Relaxed structures: In2NSb

In In2NSb, one N atom in 8 was replaced by S or As. All runs used one cell of 32 atoms, in which the atoms and the lattice relaxed.

In2NSb (P-4m2), relaxed in PBEsol (VASP):
{"group": "P-4m2", "cell": {"a": 3.818, "c": 6.486}, "sites": [["In", "2g", 0, 0.5, 0.171], ["N", "1b", 0.5, 0.5, 0], ["Sb", "1d", 0, 0, 0.5]]}

S substituting for N in In2NSb (P-4m2), 1 in 8, relaxed in PBEsol (VASP):
{"group": "I-42m", "cell": {"a": 11.458, "c": 11.928}, "sites": [["In", "8i", 0.1184, 0.1184, 0.0937], ["In", "8i", 0.1506, 0.1506, 0.6049], ["In", "16j", 0.1202, 0.3717, 0.9151], ["N", "2a", 0, 0, 0], ["N", "4c", 0, 0.5, 0], ["N", "8i", 0.2383, 0.2383, 0.9999], ["S", "2b", 0, 0, 0.5], ["Sb", "16j", 0.0052, 0.2564, 0.2518]]}

As substituting for N in In2NSb (P-4m2), 1 in 8, relaxed in PBEsol (VASP):
{"group": "I-42m", "cell": {"a": 11.278, "c": 12.321}, "sites": [["As", "2b", 0, 0, 0.5], ["In", "8i", 0.1187, 0.1187, 0.0942], ["In", "8i", 0.1478, 0.1478, 0.6072], ["In", "16j", 0.1236, 0.373, 0.9176], ["N", "2a", 0, 0, 0], ["N", "4c", 0, 0.5, 0], ["N", "8i", 0.2397, 0.2397, 0.0027], ["Sb", "16j", 0.0036, 0.2606, 0.2483]]}
